Relaxed structures: Sn2Ge2Se2TeS

In Sn2Ge2Se2TeS, every Sn atom was replaced by Mn, Cu or Pb. Each began in the structure of Sn2Ge2Se2TeS, and the atoms and the lattice relaxed within its symmetry.

Sn2Ge2Se2TeS (Pm), relaxed in rVV10:
{"group": "Pm", "cell": {"a": 4.766, "b": 4.098, "c": 11.362, "beta": 90.17}, "sites": [["Ge", "1a", 0.1261, 0, 0.8653], ["Ge", "1b", 0.6693, 0.5, 0.6286], ["S", "1a", 0.9883, 0, 0.6583], ["Se", "1a", 0.4712, 0, 0.1453], ["Se", "1b", 0.4825, 0.5, 0.848], ["Sn", "1a", 0.4221, 0, 0.3939], ["Sn", "1b", 0.8587, 0.5, 0.0981], ["Te", "1b", 0.9818, 0.5, 0.3625]]}

Pb2Ge2Se2TeS (Pm), held on the lattice of Sn2Ge2Se2TeS, relaxed in rVV10:
{"group": "Pm", "cell": {"a": 4.767, "b": 4.099, "c": 11.386, "beta": 90.16}, "sites": [["Ge", "1a", 0.1322, 0, 0.864], ["Ge", "1b", 0.6744, 0.5, 0.6294], ["Pb", "1a", 0.4316, 0, 0.3975], ["Pb", "1b", 0.8688, 0.5, 0.0964], ["S", "1a", 0.9932, 0, 0.6578], ["Se", "1a", 0.4496, 0, 0.1415], ["Se", "1b", 0.4855, 0.5, 0.8478], ["Te", "1b", 0.9647, 0.5, 0.3657]]}
